Relaxed structures from a DFT study of interstitial P in MoS2 (R3m)

They can include metastable forms and reference structures, such as a clean host or a free molecule. Learned potentials proposed many of the starting structures, and made any amorphous part.

A periodic cell (Mo16PS32, charge -3, atomic moments summing to 1.8 μB), relaxed in r2SCAN+rVV10:
49
Lattice="6.3508 -3.6667 -6.1949 0 7.3333 -6.1949 6.3508 3.6667 6.1949" pbc="T T T"
P 7.935 5.07 -8.481
S 6.345 -1.835 -7.723
S 7.938 0.905 -7.662
S 6.25 3.515 -7.744
S 1.589 6.403 -7.735
S 4.783 6.375 -7.74
Mo 4.74 -0.899 -6.167
Mo 7.94 4.203 -6.177
Mo 4.748 4.517 -6.184
Mo 1.59 4.564 -6.181
Mo 3.189 7.317 -6.19
Mo 12.692 7.318 -6.189
Mo 3.193 1.822 -6.148
Mo 6.237 1.775 -6.124
S 7.938 6.287 -4.893
S 4.803 6.4 -4.659
S 11.076 6.401 -4.659
S 6.319 -1.851 -4.645
S 7.941 0.911 -4.648
S 6.283 3.604 -4.577
S 9.598 3.605 -4.579
S 3.161 3.664 -4.601
S 1.59 6.407 -4.642
S 4.717 0.868 -4.546
S 7.937 -0.288 -1.86
S 6.325 1.938 -1.566
S 9.554 1.936 -1.564
S 3.278 7.181 -1.551
S 3.183 1.831 -1.529
S 4.795 4.563 -1.545
S 7.94 4.605 -1.508
S 11.084 4.562 -1.544
S 6.378 7.302 -1.543
S 9.501 7.301 -1.543
S 4.746 10.045 -1.546
Mo 6.331 0.117 -0.04
Mo 9.547 0.112 -0.04
Mo 1.591 2.716 0.034
Mo 4.79 2.768 0.027
Mo 7.94 2.761 0.029
Mo 6.338 5.489 0.046
Mo 4.781 8.187 0.009
Mo 3.291 5.442 0.069
S 3.213 1.815 1.55
S 6.368 1.833 1.594
S 9.512 1.83 1.593
S 4.813 4.537 1.646
S 7.94 4.587 1.594
S 6.366 7.331 1.591

A periodic cell (Mo16PS32, charge -3, atomic moments summing to 3.4 μB), relaxed in r2SCAN+rVV10:
49
Lattice="6.3508 -3.6667 -6.1949 0 7.3333 -6.1949 6.3508 3.6667 6.1949" pbc="T T T"
P 7.936 5.11 -8.457
S 4.76 6.369 -7.761
S 6.347 -1.842 -7.713
S 7.939 0.884 -7.684
S 6.256 3.515 -7.745
S 1.589 6.408 -7.721
Mo 7.941 -0.953 -6.156
Mo 4.74 -0.9 -6.168
Mo 3.169 1.824 -6.156
Mo 7.94 4.213 -6.178
Mo 4.749 4.524 -6.185
Mo 1.59 4.564 -6.176
Mo 3.205 7.306 -6.18
Mo 12.678 7.307 -6.179
Mo 6.28 1.774 -6.132
S 7.938 6.303 -4.905
S 6.311 -1.853 -4.636
S 4.72 0.879 -4.565
S 7.941 0.899 -4.643
S 6.283 3.599 -4.579
S 9.596 3.601 -4.579
S 3.165 3.663 -4.609
S 1.59 6.404 -4.631
S 4.801 6.384 -4.634
S 11.079 6.384 -4.635
S 7.937 -0.24 -1.853
S 6.317 1.936 -1.563
S 9.56 1.934 -1.563
S 3.271 7.182 -1.55
S 4.769 10.037 -1.565
S 3.18 1.824 -1.52
S 4.789 4.57 -1.532
S 7.939 4.6 -1.527
S 11.09 4.569 -1.532
S 6.376 7.304 -1.539
S 9.502 7.304 -1.539
Mo 6.275 0.1 -0.043
Mo 9.604 0.096 -0.043
Mo 4.788 2.767 0.026
Mo 7.94 2.771 0.021
Mo 6.362 5.492 0.039
Mo 4.781 8.191 0.009
Mo 3.25 5.442 0.063
S 3.219 1.813 1.56
S 6.369 1.834 1.585
S 9.509 1.832 1.585
S 4.81 4.547 1.629
S 7.94 4.58 1.596
S 6.364 7.329 1.585

A periodic cell (Mo16PS32, charge -1), relaxed in r2SCAN+rVV10:
49
Lattice="6.3508 -3.6667 -6.1949 0 7.3333 -6.1949 6.3508 3.6667 6.1949" pbc="T T T"
S 6.371 3.67 -9.115
S 4.821 1.004 -7.663
S 7.88 1.004 -7.661
S 3.28 3.672 -7.661
S 9.421 3.674 -7.654
S 4.812 6.32 -7.668
S 7.892 6.32 -7.663
P 6.353 3.668 -7.231
Mo 3.175 1.83 -6.129
Mo 9.527 1.83 -6.124
Mo 6.351 7.334 -6.134
Mo 6.351 1.737 -5.94
Mo 4.683 4.628 -5.94
Mo 8.018 4.628 -5.933
S 6.35 -1.809 -4.792
S 1.614 6.405 -4.797
S 11.093 6.408 -4.789
S 4.675 0.818 -4.535
S 8.025 0.816 -4.532
S 3.049 3.638 -4.536
S 9.653 3.638 -4.53
S 4.726 6.537 -4.537
S 7.974 6.539 -4.533
S 6.348 3.663 -4.408
S 3.193 1.843 -1.608
S 6.35 1.791 -1.554
S 9.507 1.841 -1.606
S 6.348 7.311 -1.605
S 4.726 4.606 -1.544
S 7.972 4.605 -1.546
Mo 3.203 0.004 -0.057
Mo 9.501 0.004 -0.051
Mo 1.608 2.764 -0.052
Mo 11.094 2.763 -0.053
Mo 7.94 8.221 -0.05
Mo 4.768 2.747 -0.029
Mo 7.934 2.747 -0.028
Mo 6.351 5.499 -0.022
Mo 4.763 8.222 -0.044
S 3.172 1.826 1.508
S 9.53 1.829 1.51
S 6.353 7.342 1.518
S 6.35 1.87 1.552
S 4.799 4.559 1.555
S 7.904 4.561 1.553
S 4.72 2.721 4.557
S 7.978 2.722 4.552
S 6.35 5.55 4.551
Mo 6.352 3.665 6.065

A periodic cell (Mo16PS32, charge +1), relaxed in r2SCAN+rVV10:
49
Lattice="6.3508 -3.6667 -6.1949 0 7.3333 -6.1949 6.3508 3.6667 6.1949" pbc="T T T"
Mo 6.352 3.673 -12.356
P 6.369 2.33 -8.486
S 6.316 4.354 -8.124
S 6.355 -1.844 -7.722
Mo 4.761 -0.937 -6.157
Mo 3.165 1.861 -6.177
Mo 9.541 1.854 -6.174
Mo 1.588 4.598 -6.168
Mo 4.757 4.629 -6.223
Mo 7.933 4.626 -6.24
Mo 11.109 4.596 -6.175
Mo 7.951 -0.943 -6.149
Mo 6.361 1.685 -6.139
S 6.352 3.634 -4.752
S 6.351 -1.813 -4.641
S 4.722 0.904 -4.596
S 7.988 0.9 -4.588
S 3.198 3.689 -4.632
S 9.493 3.694 -4.642
S 1.615 6.43 -4.619
S 4.777 6.412 -4.616
S 7.929 6.406 -4.628
S 11.087 6.426 -4.624
S 3.189 7.347 -1.55
S 1.587 -0.897 -1.52
S 11.118 -0.899 -1.525
S 4.737 -0.817 -1.533
S 7.963 -0.816 -1.542
S 3.19 1.848 -1.512
S 6.351 1.868 -1.519
S 9.518 1.851 -1.518
S 1.669 4.512 -1.529
S 11.046 4.529 -1.539
S 4.781 4.594 -1.523
S 7.924 4.597 -1.525
S 6.351 7.352 -1.529
S 9.504 7.356 -1.543
Mo 3.185 0.026 0.035
Mo 6.354 0.037 0.035
Mo 9.522 0.025 0.025
Mo 4.772 2.771 0.048
Mo 7.937 2.772 0.043
Mo 6.353 5.516 0.028
S 3.194 1.839 1.612
S 9.516 1.839 1.602
S 6.357 1.855 1.603
S 4.769 4.613 1.59
S 7.94 4.612 1.587
S 6.346 7.343 1.578

A periodic cell (Mo16PS32, charge +1, atomic moments summing to 1.6 μB), relaxed in r2SCAN+rVV10:
49
Lattice="6.3508 -3.6667 -6.1949 0 7.3333 -6.1949 6.3508 3.6667 6.1949" pbc="T T T"
P 6.355 1.985 -8.929
S 6.352 3.829 -7.789
S 6.351 -1.817 -7.717
S 3.157 3.702 -7.717
S 9.546 3.703 -7.715
Mo 6.352 -3.636 -6.17
Mo 4.748 -0.912 -6.158
Mo 7.955 -0.912 -6.159
Mo 3.148 1.864 -6.16
Mo 6.352 1.857 -6.192
Mo 9.555 1.863 -6.161
Mo 1.586 4.617 -6.162
Mo 4.746 4.636 -6.167
Mo 7.956 4.636 -6.167
Mo 11.119 4.617 -6.161
S 6.352 -1.805 -4.601
S 4.769 0.946 -4.633
S 7.935 0.945 -4.634
S 3.178 3.699 -4.602
S 6.351 3.691 -4.644
S 9.526 3.699 -4.602
S 1.612 6.467 -4.628
S 4.766 6.456 -4.608
S 7.937 6.456 -4.607
S 11.094 6.466 -4.626
S 1.588 -0.887 -1.529
S 4.763 -0.866 -1.546
S 7.943 -0.865 -1.544
S 11.116 -0.888 -1.528
S 3.193 1.859 -1.539
S 6.352 1.868 -1.525
S 9.511 1.858 -1.537
S 1.682 4.56 -1.531
S 4.779 4.611 -1.533
S 7.924 4.611 -1.533
S 11.021 4.56 -1.53
S 6.351 7.363 -1.525
Mo 3.194 0.039 0.01
Mo 6.352 0.031 0.022
Mo 9.511 0.038 0.012
Mo 4.764 2.785 0.032
Mo 7.939 2.785 0.032
Mo 6.351 5.519 0.022
S 3.187 1.855 1.592
S 6.351 1.862 1.582
S 9.516 1.856 1.593
S 4.773 4.61 1.595
S 7.93 4.61 1.595
S 6.353 7.341 1.58

A periodic cell (Mo16PS32, charge +3), relaxed in r2SCAN+rVV10:
49
Lattice="6.3508 -3.6667 -6.1949 0 7.3333 -6.1949 6.3508 3.6667 6.1949" pbc="T T T"
P 7.937 4.588 -8.987
S 6.285 3.625 -7.788
Mo 3.185 1.839 -6.202
Mo 6.373 1.803 -6.217
Mo 4.747 4.614 -6.215
Mo 7.94 4.583 -6.217
Mo 0.004 7.333 -6.191
Mo 3.177 7.333 -6.191
S 6.354 3.666 -4.68
S 9.525 3.667 -4.679
S 7.94 6.412 -4.676
S 6.341 -1.831 -4.63
S 4.77 0.922 -4.648
S 7.94 0.923 -4.636
S 3.184 3.668 -4.646
S 1.59 6.397 -4.64
S 4.775 6.41 -4.632
S 11.107 6.411 -4.633
S 4.726 -0.894 -1.579
S 7.94 -0.835 -1.593
S 6.344 1.849 -1.562
S 9.537 1.848 -1.562
S 1.591 4.53 -1.578
S 4.771 4.566 -1.562
S 7.94 4.584 -1.559
S 11.11 4.565 -1.562
S 3.242 7.292 -1.591
S 6.367 7.338 -1.568
S 9.513 7.338 -1.568
S 1.59 -0.915 -1.55
S 0.006 1.83 -1.546
S 3.174 1.83 -1.547
Mo 6.32 -0.003 -0.018
Mo 9.56 -0.004 -0.019
Mo 1.59 2.743 0.008
Mo 7.941 2.747 -0.004
Mo 4.775 2.752 -0.001
Mo 11.106 2.75 -0.001
Mo 3.157 5.47 -0.021
Mo 6.345 5.506 -0.006
Mo 7.94 8.238 -0.006
Mo 4.782 8.28 -0.02
S 4.76 4.589 1.547
S 7.941 4.587 1.545
S 6.346 7.335 1.55
S 3.191 1.837 1.566
S 6.359 1.825 1.55
S 9.522 1.824 1.55
S 4.804 2.772 4.617

A periodic cell (Mo16PS32, charge -2, atomic moments summing to 0.8 μB), relaxed in r2SCAN+rVV10:
49
Lattice="6.3508 -3.6667 -6.1949 0 7.3333 -6.1949 6.3508 3.6667 6.1949" pbc="T T T"
S 6.369 3.676 -9.103
S 4.814 1.002 -7.673
S 7.887 1.002 -7.672
S 3.272 3.664 -7.68
S 9.427 3.666 -7.672
S 4.809 6.329 -7.682
S 7.894 6.328 -7.675
P 6.349 3.676 -7.215
Mo 3.172 1.829 -6.128
Mo 9.527 1.83 -6.125
Mo 6.35 7.333 -6.142
Mo 4.648 4.635 -5.951
Mo 6.354 1.721 -5.95
Mo 8.047 4.63 -5.945
S 6.351 -1.804 -4.796
S 1.618 6.405 -4.79
S 11.089 6.407 -4.783
S 4.675 0.823 -4.53
S 8.027 0.821 -4.526
S 3.048 3.631 -4.52
S 9.653 3.632 -4.516
S 4.729 6.537 -4.534
S 7.973 6.537 -4.535
S 6.346 3.666 -4.432
S 3.191 1.841 -1.617
S 6.35 1.794 -1.555
S 9.509 1.839 -1.616
S 6.349 7.315 -1.593
S 4.726 4.606 -1.546
S 7.972 4.604 -1.548
Mo 3.212 0.004 -0.052
Mo 11.086 2.769 -0.05
Mo 9.497 0.004 -0.049
Mo 4.762 2.746 -0.029
Mo 7.942 2.747 -0.029
Mo 1.618 2.771 -0.05
Mo 6.352 5.496 -0.019
Mo 4.749 8.216 -0.037
Mo 7.954 8.213 -0.041
S 3.175 1.831 1.521
S 9.528 1.831 1.521
S 6.351 1.867 1.545
S 6.352 7.339 1.524
S 4.797 4.559 1.559
S 7.905 4.559 1.557
S 4.721 2.72 4.561
S 7.979 2.722 4.559
S 6.351 5.551 4.558
Mo 6.35 3.665 6.071

A periodic cell (Mo16PS32, atomic moments summing to 0.8 μB), relaxed in r2SCAN+rVV10:
49
Lattice="6.3508 -3.6667 -6.1949 0 7.3333 -6.1949 6.3508 3.6667 6.1949" pbc="T T T"
S 6.47 3.919 -9.163
S 4.794 0.983 -7.707
S 7.907 0.979 -7.699
S 3.264 3.669 -7.679
S 9.436 3.677 -7.653
S 4.794 6.35 -7.658
S 7.91 6.345 -7.639
P 6.372 3.737 -7.256
Mo 3.177 1.826 -6.148
Mo 9.523 1.825 -6.135
Mo 6.349 7.332 -6.114
Mo 6.348 1.746 -6.026
Mo 4.672 4.627 -5.965
Mo 8.034 4.634 -5.931
S 6.335 -1.799 -4.808
S 1.589 6.366 -4.769
S 11.117 6.385 -4.751
S 4.7 0.837 -4.573
S 7.991 0.834 -4.568
S 3.057 3.624 -4.546
S 6.343 3.646 -4.452
S 9.651 3.622 -4.525
S 4.717 6.517 -4.53
S 7.978 6.532 -4.514
S 3.193 1.825 -1.597
S 9.496 1.82 -1.596
S 6.341 7.299 -1.597
S 6.346 1.785 -1.536
S 4.73 4.587 -1.541
S 7.959 4.586 -1.546
Mo 1.615 2.756 -0.053
Mo 11.077 2.761 -0.061
Mo 3.183 0.005 -0.025
Mo 9.517 0.005 -0.014
Mo 4.761 2.736 -0.012
Mo 7.932 2.737 -0.014
Mo 6.347 5.485 -0.015
Mo 4.767 8.212 -0.029
Mo 7.934 8.203 -0.045
S 3.161 1.83 1.53
S 9.533 1.838 1.53
S 6.354 7.317 1.528
S 6.347 1.867 1.571
S 4.787 4.554 1.559
S 7.912 4.559 1.553
S 4.72 2.714 4.58
S 7.971 2.715 4.572
S 6.346 5.529 4.56
Mo 6.347 3.649 6.077

A periodic cell (Mo16PS32, charge +2, atomic moments summing to 0.7 μB), relaxed in r2SCAN+rVV10:
49
Lattice="6.3508 -3.6667 -6.1949 0 7.3333 -6.1949 6.3508 3.6667 6.1949" pbc="T T T"
P 7.928 4.714 -8.98
S 6.28 3.6 -7.759
Mo 3.182 1.835 -6.199
Mo 6.341 1.801 -6.185
Mo 4.75 4.598 -6.201
Mo 7.941 4.562 -6.208
S 6.329 -1.817 -4.668
S 6.349 3.662 -4.655
S 9.532 3.662 -4.652
S 7.94 6.413 -4.678
S 4.749 0.901 -4.638
S 7.941 0.902 -4.625
S 3.176 3.666 -4.639
S 1.589 6.415 -4.648
S 4.766 6.417 -4.638
S 11.115 6.418 -4.636
S 4.735 -0.916 -1.579
S 7.94 -0.855 -1.567
S 3.175 1.835 -1.569
S 6.347 1.839 -1.58
S 9.534 1.838 -1.58
S 1.591 4.564 -1.552
S 4.776 4.58 -1.569
S 7.94 4.589 -1.561
S 11.106 4.58 -1.57
S 3.252 7.266 -1.561
S 6.364 7.337 -1.561
S 9.516 7.338 -1.562
Mo 3.177 0.003 -0.01
Mo 6.315 -0.002 -0.019
Mo 9.565 -0.003 -0.019
Mo 1.59 2.748 -0.011
Mo 7.941 2.74 -0.021
Mo 4.782 2.755 -0.025
Mo 11.098 2.754 -0.027
Mo 3.19 5.468 0.011
Mo 6.349 5.502 -0.002
Mo 7.94 8.244 -0.005
Mo 4.781 8.263 -0.004
S 3.201 1.849 1.529
S 6.357 1.83 1.538
S 9.524 1.83 1.538
S 7.941 4.573 1.541
S 4.782 4.568 1.559
S 6.356 7.333 1.557
S 4.795 2.748 4.618
S 7.94 2.75 4.635
S 6.356 5.501 4.626
Mo 6.353 3.67 6.185

A periodic cell (Mo16PS32, charge +2, atomic moments summing to 0.7 μB), relaxed in r2SCAN+rVV10:
49
Lattice="6.3508 -3.6667 -6.1949 0 7.3333 -6.1949 6.3508 3.6667 6.1949" pbc="T T T"
S 7.922 0.927 -7.772
S 3.228 3.632 -7.779
S 6.342 3.68 -7.779
S 9.503 3.671 -7.774
Mo 6.327 1.845 -6.224
Mo 9.507 1.84 -6.21
Mo 4.764 4.615 -6.217
Mo 7.922 4.578 -6.228
Mo 11.074 4.592 -6.201
S 6.334 -1.822 -4.667
S 4.753 0.918 -4.666
S 7.912 0.92 -4.668
S 3.16 3.669 -4.677
S 6.334 3.673 -4.662
S 9.495 3.669 -4.651
S 1.568 6.424 -4.679
S 7.923 6.402 -4.678
S 4.75 6.424 -4.649
S 11.09 6.425 -4.647
P 8.112 8.414 -2.787
S 4.768 -0.898 -1.59
S 7.922 -0.911 -1.584
S 11.076 -0.917 -1.584
S 1.576 -0.829 -1.58
S 6.331 1.845 -1.58
S 9.507 1.841 -1.59
S 3.168 1.85 -1.583
S 4.736 4.588 -1.575
S 7.905 4.575 -1.576
S 11.1 4.591 -1.594
S 6.254 7.286 -1.554
Mo 11.121 2.768 -0.055
Mo 3.194 0.009 -0.021
Mo 6.338 0.008 -0.026
Mo 9.51 0.001 -0.035
Mo 12.649 0.013 -0.02
Mo 1.572 2.751 -0.03
Mo 4.731 2.762 -0.03
Mo 7.92 2.758 -0.033
Mo 6.32 5.482 -0.001
Mo 9.506 5.471 -0.016
Mo 7.91 8.245 -0.014
S 3.154 1.843 1.535
S 6.315 1.85 1.52
S 9.542 1.858 1.487
S 4.729 4.58 1.549
S 6.328 7.337 1.54
S 7.922 4.58 1.55
S 6.336 5.512 4.602

A periodic cell (Mo16PS32, charge +1), relaxed in r2SCAN+rVV10:
49
Lattice="6.3508 -3.6667 -6.1949 0 7.3333 -6.1949 6.3508 3.6667 6.1949" pbc="T T T"
S 6.362 3.659 -7.893
Mo 6.341 1.848 -6.276
Mo 4.822 4.625 -6.346
Mo 7.904 4.616 -6.332
Mo 9.493 1.841 -6.244
Mo 3.197 1.856 -6.219
Mo 1.728 4.58 -6.174
Mo 11.012 4.593 -6.154
Mo 12.693 7.316 -6.186
S 6.359 3.704 -4.76
S 4.797 6.446 -4.76
S 6.348 -1.817 -4.676
S 4.789 0.924 -4.686
S 7.902 0.923 -4.704
S 3.443 3.698 -4.695
S 9.314 3.684 -4.706
S 1.635 6.443 -4.661
S 7.9 6.44 -4.748
S 11.058 6.458 -4.652
P 1.143 3.395 -4.121
S 4.753 -0.861 -1.684
S 7.956 -0.865 -1.672
S 3.152 1.85 -1.635
S 6.356 1.896 -1.646
S 9.524 1.866 -1.613
S 1.579 4.589 -1.608
S 4.784 4.633 -1.566
S 11.075 4.592 -1.585
S 3.194 7.346 -1.618
S 9.541 7.326 -1.623
S 4.774 10.069 -1.561
S 7.884 4.658 -1.534
S 6.352 7.357 -1.39
Mo 3.175 0.014 -0.084
Mo 6.352 0.038 -0.122
Mo 9.515 0.025 -0.063
Mo 4.746 2.749 -0.076
Mo 1.577 2.752 -0.061
Mo 7.933 2.772 -0.056
Mo 11.106 2.757 -0.043
Mo 6.301 5.494 0.099
S 3.168 1.829 1.483
S 6.34 1.831 1.473
S 9.511 1.849 1.503
S 4.664 4.486 1.538
S 7.965 4.549 1.587
S 5.497 7.087 1.99
S 7.905 2.734 4.618
S 6.334 5.456 4.625

A periodic cell (Mo16PS32, charge +1), relaxed in r2SCAN+rVV10:
49
Lattice="6.3508 -3.6667 -6.1949 0 7.3333 -6.1949 6.3508 3.6667 6.1949" pbc="T T T"
S 7.407 4.34 -8.773
S 7.937 0.908 -7.733
S 4.753 6.413 -7.729
S 11.099 6.399 -7.714
P 6.111 3.532 -7.583
Mo 7.924 -0.927 -6.198
Mo 9.523 1.8 -6.155
Mo 7.954 4.587 -6.248
Mo 3.159 7.319 -6.196
Mo 6.325 7.34 -6.161
Mo 6.332 1.729 -6.141
Mo 4.658 4.611 -6.132
Mo 9.533 7.361 -6.14
S 6.285 -1.809 -4.716
S 6.34 3.658 -4.656
S 1.578 6.346 -4.7
S 4.707 0.876 -4.609
S 7.941 0.877 -4.593
S 3.115 3.628 -4.6
S 9.5 3.662 -4.629
S 4.734 6.436 -4.593
S 7.925 6.396 -4.634
S 11.131 6.423 -4.593
S 12.677 1.826 -1.568
S 11.072 4.559 -1.556
S 9.485 7.309 -1.551
S 7.919 10.057 -1.566
S 7.971 -0.759 -1.495
S 3.161 1.823 -1.546
S 6.318 1.832 -1.53
S 9.483 1.827 -1.545
S 4.75 4.555 -1.525
S 7.906 4.564 -1.529
S 3.324 7.278 -1.483
S 6.33 7.298 -1.543
Mo 4.743 2.731 0.028
Mo 7.908 2.736 0.029
Mo 11.058 2.747 -0.022
Mo 6.331 5.478 0.032
Mo 9.498 5.481 0.016
Mo 7.912 8.2 -0.012
Mo 6.338 10.986 -0.013
Mo 4.798 8.233 0.063
S 3.147 1.814 1.564
S 6.325 1.828 1.596
S 9.507 1.849 1.591
S 4.752 4.555 1.597
S 7.918 4.567 1.581
S 6.359 7.305 1.596

A periodic cell (Mo16PS32, charge -1), relaxed in r2SCAN+rVV10:
49
Lattice="6.3508 -3.6667 -6.1949 0 7.3333 -6.1949 6.3508 3.6667 6.1949" pbc="T T T"
Mo 6.318 3.673 -12.326
S 6.319 3.677 -7.811
S 6.289 -1.806 -7.64
S 1.557 6.402 -7.649
Mo 6.332 1.831 -6.266
Mo 4.727 4.603 -6.261
Mo 7.91 4.594 -6.268
Mo 7.91 -0.902 -6.136
Mo 3.15 7.34 -6.135
S 4.672 0.987 -4.745
S 7.912 0.973 -4.659
S 3.164 3.597 -4.744
S 6.322 3.674 -4.716
S 9.497 3.671 -4.718
S 4.771 6.404 -4.653
S 7.908 6.428 -4.71
S 11.047 6.401 -4.65
S 6.279 -1.797 -4.591
S 1.56 6.375 -4.591
S 7.912 4.594 -1.78
S 6.231 1.791 -1.684
S 9.59 1.793 -1.678
S 4.645 4.535 -1.686
S 11.17 4.535 -1.678
S 9.49 7.45 -1.681
S 6.327 7.454 -1.684
S 4.682 -0.876 -1.576
S 7.91 -0.904 -1.613
S 1.555 4.533 -1.585
S 3.147 7.346 -1.618
S 3.167 1.856 -1.456
Mo 7.908 2.67 -0.256
Mo 6.243 5.556 -0.264
Mo 9.576 5.557 -0.254
Mo 6.31 0.01 -0.065
Mo 9.509 0.01 -0.062
Mo 3.137 5.498 -0.077
Mo 4.74 8.27 -0.067
Mo 4.763 2.771 -0.014
Mo 11.052 2.775 -0.002
Mo 7.909 8.23 -0.008
P 7.909 4.599 1.049
S 6.402 1.869 1.45
S 4.797 4.651 1.438
S 6.302 7.259 1.447
S 9.409 1.869 1.456
S 3.191 1.87 1.598
S 7.872 4.591 2.936
S 4.785 2.793 4.621

A periodic cell (Mo16PS32, charge +1), relaxed in r2SCAN+rVV10:
49
Lattice="6.3508 -3.6667 -6.1949 0 7.3333 -6.1949 6.3508 3.6667 6.1949" pbc="T T T"
S 6.326 3.69 -7.818
S 6.37 -1.783 -7.703
S 1.62 6.343 -7.66
Mo 6.341 1.841 -6.276
Mo 3.252 1.895 -6.343
Mo 4.746 4.608 -6.252
Mo 7.921 4.604 -6.277
Mo 7.944 -0.884 -6.202
Mo 12.687 7.332 -6.19
S 6.307 -1.794 -4.67
S 4.736 0.946 -4.719
S 7.924 0.976 -4.693
S 3.202 3.645 -4.685
S 6.348 3.679 -4.717
S 9.497 3.681 -4.729
S 4.785 6.423 -4.667
S 7.925 6.427 -4.714
S 11.073 6.422 -4.679
S 1.573 6.398 -4.631
S 6.298 1.814 -1.664
S 9.517 1.824 -1.655
S 4.667 4.556 -1.702
S 7.917 4.602 -1.653
S 11.138 4.577 -1.665
S 6.333 7.42 -1.657
S 4.718 -0.887 -1.597
S 7.926 -0.897 -1.631
S 1.558 4.575 -1.63
S 3.153 7.366 -1.642
S 9.507 7.407 -1.631
S 3.157 1.839 -1.55
Mo 6.21 5.553 -0.203
Mo 6.331 0.007 -0.075
Mo 9.516 0.018 -0.068
Mo 7.899 2.698 -0.132
Mo 4.759 2.767 -0.068
Mo 11.057 2.78 -0.062
Mo 3.127 5.517 -0.105
Mo 4.74 8.282 -0.076
Mo 3.176 0.015 0.018
Mo 7.922 8.205 0.008
P 7.896 4.707 1.18
S 4.726 4.631 1.429
S 6.341 1.825 1.465
S 9.474 1.846 1.473
S 3.191 1.878 1.547
S 6.271 7.298 1.478
S 7.401 4.284 3.032
S 4.775 2.791 4.591

A periodic cell (Mo16PS32, charge +1, atomic moments summing to 1.7 μB), relaxed in r2SCAN+rVV10:
49
Lattice="6.3508 -3.6667 -6.1949 0 7.3333 -6.1949 6.3508 3.6667 6.1949" pbc="T T T"
Mo 6.33 3.679 -12.343
S 6.326 3.681 -7.803
S 6.299 -1.763 -7.629
S 1.6 6.394 -7.637
Mo 3.25 1.901 -6.362
Mo 7.922 4.6 -6.271
Mo 7.924 -0.89 -6.163
Mo 6.344 1.843 -6.249
Mo 4.743 4.604 -6.245
Mo 3.167 7.347 -6.162
S 4.718 0.98 -4.697
S 7.936 0.98 -4.671
S 3.176 3.641 -4.696
S 6.347 3.69 -4.703
S 9.506 3.68 -4.723
S 4.792 6.426 -4.671
S 7.916 6.436 -4.726
S 11.063 6.413 -4.665
S 6.294 -1.785 -4.612
S 1.575 6.394 -4.606
S 6.266 1.795 -1.711
S 9.576 1.809 -1.668
S 4.674 4.572 -1.701
S 7.937 4.615 -1.713
S 6.336 7.435 -1.668
S 4.704 -0.899 -1.594
S 7.933 -0.91 -1.632
S 1.553 4.567 -1.599
S 11.154 4.57 -1.642
S 3.16 7.363 -1.63
S 9.507 7.423 -1.641
S 3.108 1.824 -1.533
Mo 7.906 2.673 -0.231
Mo 6.253 5.554 -0.224
Mo 6.321 0.002 -0.098
Mo 9.522 0.006 -0.07
Mo 4.753 2.76 -0.096
Mo 3.139 5.514 -0.094
Mo 4.749 8.275 -0.068
Mo 11.04 2.792 0
Mo 7.916 8.219 0.003
P 7.933 4.596 1.11
S 6.358 1.846 1.411
S 4.761 4.621 1.408
S 9.417 1.852 1.463
S 6.295 7.283 1.473
S 3.204 1.879 1.551
S 7.438 4.333 2.964
S 4.794 2.793 4.606

A periodic cell (Mo16PS32, atomic moments summing to 0.8 μB), relaxed in r2SCAN+rVV10:
49
Lattice="6.3508 -3.6667 -6.1949 0 7.3333 -6.1949 6.3508 3.6667 6.1949" pbc="T T T"
Mo 6.323 3.678 -12.346
S 6.319 3.686 -7.81
S 6.324 -1.791 -7.675
S 1.584 6.364 -7.619
Mo 6.335 1.84 -6.265
Mo 4.734 4.608 -6.251
Mo 7.914 4.602 -6.273
Mo 7.919 -0.888 -6.162
Mo 3.165 7.348 -6.146
S 4.7 0.966 -4.73
S 7.914 0.977 -4.669
S 3.183 3.615 -4.707
S 6.335 3.682 -4.713
S 9.494 3.683 -4.719
S 4.784 6.42 -4.659
S 7.915 6.436 -4.722
S 11.052 6.421 -4.664
S 6.289 -1.789 -4.622
S 1.565 6.39 -4.597
S 6.253 1.806 -1.69
S 9.565 1.811 -1.682
S 4.654 4.556 -1.689
S 7.912 4.611 -1.733
S 11.16 4.558 -1.672
S 6.329 7.436 -1.66
S 9.496 7.433 -1.653
S 4.69 -0.882 -1.586
S 7.916 -0.903 -1.631
S 1.556 4.561 -1.598
S 3.152 7.358 -1.623
S 3.147 1.853 -1.501
Mo 7.905 2.685 -0.225
Mo 6.227 5.555 -0.224
Mo 9.593 5.562 -0.208
Mo 6.318 0.009 -0.082
Mo 9.513 0.015 -0.077
Mo 3.133 5.51 -0.082
Mo 4.742 8.279 -0.064
Mo 4.756 2.773 -0.047
Mo 11.059 2.779 -0.032
Mo 7.914 8.213 0.015
P 7.914 4.643 1.085
S 6.378 1.852 1.437
S 9.434 1.859 1.449
S 4.761 4.635 1.44
S 6.284 7.278 1.476
S 3.19 1.88 1.574
S 7.696 4.318 2.963
S 4.789 2.793 4.607
